Relaxed structures: LiH2I

Biaxial strain was applied to LiH2I in the (001) plane. Positive strain is tensile. Indices refer to the conventional cell of the ordered crystal (P21/m). The atoms and the rest of the lattice relaxed, so that the only stress is the imposed one.

LiH2I (P21/m), relaxed in rev-vdW-DF2 (Quantum ESPRESSO):
{"group": "P2_1/m", "cell": {"a": 4.123, "b": 4.137, "c": 9.454, "beta": 90.19}, "sites": [["H", "4f", 0.2475, 0.1574, 0.0756], ["I", "2e", 0.2513, 0.25, 0.6711], ["Li", "2e", 0.2489, 0.25, 0.3704]]}

LiH2I (P21/m), relaxed in r2SCAN+D3(BJ) (GPAW):
{"group": "P2_1/m", "cell": {"a": 4.127, "b": 4.139, "c": 8.849, "beta": 91.18}, "sites": [["H", "4f", 0.2657, 0.1596, 0.913], ["I", "2e", 0.2411, 0.25, 0.3205], ["Li", "2e", 0.2588, 0.25, 0.6439]]}

LiH2I (P21/m), -0.75% biaxial strain in the (001) plane, relaxed in rev-vdW-DF2 (Quantum ESPRESSO):
{"group": "P2_1/m", "cell": {"a": 4.093, "b": 4.107, "c": 9.545, "beta": 90.06}, "sites": [["H", "4f", 0.2491, 0.1568, 0.0735], ["I", "2e", 0.2505, 0.25, 0.6706], ["Li", "2e", 0.2496, 0.25, 0.3726]]}

LiH2I (P21/m), +0.75% biaxial strain in the (001) plane, relaxed in rev-vdW-DF2 (Quantum ESPRESSO):
{"group": "P2_1/m", "cell": {"a": 4.154, "b": 4.169, "c": 9.331, "beta": 90.16}, "sites": [["H", "4f", 0.2478, 0.1581, 0.0797], ["I", "2e", 0.2511, 0.25, 0.6717], ["Li", "2e", 0.2491, 0.25, 0.3669]]}

LiH2I (P21/m), +0.75% biaxial strain in the (001) plane, relaxed in r2SCAN+D3(BJ) (GPAW):
{"group": "P2_1/m", "cell": {"a": 4.159, "b": 4.17, "c": 8.801, "beta": 90.76}, "sites": [["H", "4f", 0.2398, 0.1602, 0.0891], ["I", "2e", 0.2555, 0.25, 0.6795], ["Li", "2e", 0.246, 0.25, 0.355]]}

LiH2I (P21/m), +1.5% biaxial strain in the (001) plane, relaxed in rev-vdW-DF2 (Quantum ESPRESSO):
{"group": "P2_1/m", "cell": {"a": 4.185, "b": 4.2, "c": 9.233, "beta": 90.21}, "sites": [["H", "4f", 0.2471, 0.1587, 0.0821], ["I", "2e", 0.2515, 0.25, 0.6723], ["Li", "2e", 0.2488, 0.25, 0.3647]]}

LiH2I (P21/m), +1.5% biaxial strain in the (001) plane, relaxed in r2SCAN+D3(BJ) (GPAW):
{"group": "P2_1/m", "cell": {"a": 4.19, "b": 4.201, "c": 8.751, "beta": 91.11}, "sites": [["H", "4f", 0.265, 0.1609, 0.9094], ["I", "2e", 0.2423, 0.25, 0.3203], ["Li", "2e", 0.2557, 0.25, 0.6458]]}

LiH2I (P21/m), +1.5% biaxial strain in the (001) plane, other dimensions held, relaxed in rev-vdW-DF2 (Quantum ESPRESSO):
{"group": "P2_1/m", "cell": {"a": 4.185, "b": 4.2, "c": 9.465, "beta": 90.21}, "sites": [["H", "4f", 0.248, 0.1588, 0.0795], ["I", "2e", 0.2512, 0.25, 0.6694], ["Li", "2e", 0.249, 0.25, 0.3695]]}

LiH2I (P21/m), +1.5% biaxial strain in the (001) plane, other dimensions held, relaxed in r2SCAN+D3(BJ) (GPAW):
{"group": "P2_1/m", "cell": {"a": 4.19, "b": 4.201, "c": 8.847, "beta": 90.83}, "sites": [["H", "4f", 0.2387, 0.1609, 0.0911], ["I", "2e", 0.2561, 0.25, 0.6781], ["Li", "2e", 0.2446, 0.25, 0.3558]]}
